Relaxed structures: NiAl

Biaxial strain was applied to NiAl in the (001) plane. Positive strain is tensile. The atoms and the rest of the lattice relaxed, so that the only stress is the imposed one.

NiAl (Pm-3m), -1% biaxial strain in the (001) plane, relaxed in PBE (VASP):
{"group": "P4/mmm", "cell": {"a": 2.864, "c": 2.939}, "sites": [["Al", "1d", 0.5, 0.5, 0.5], ["Ni", "1a", 0, 0, 0]]}

NiAl (Pm-3m), -0.5% biaxial strain in the (001) plane, relaxed in PBE (VASP):
{"group": "P4/mmm", "cell": {"a": 2.878, "c": 2.916}, "sites": [["Al", "1d", 0.5, 0.5, 0.5], ["Ni", "1a", 0, 0, 0]]}

NiAl (Pm-3m), +0.5% biaxial strain in the (001) plane, relaxed in PBE (VASP):
{"group": "P4/mmm", "cell": {"a": 2.907, "c": 2.871}, "sites": [["Al", "1d", 0.5, 0.5, 0.5], ["Ni", "1a", 0, 0, 0]]}

NiAl (Pm-3m), +1% biaxial strain in the (001) plane, relaxed in PBE (VASP):
{"group": "P4/mmm", "cell": {"a": 2.922, "c": 2.851}, "sites": [["Al", "1d", 0.5, 0.5, 0.5], ["Ni", "1a", 0, 0, 0]]}

NiAl (Pm-3m), +1% biaxial strain in the (001) plane, other dimensions held, relaxed in PBE (VASP):
{"group": "P4/mmm", "cell": {"a": 2.922, "c": 2.893}, "sites": [["Al", "1d", 0.5, 0.5, 0.5], ["Ni", "1a", 0, 0, 0]]}
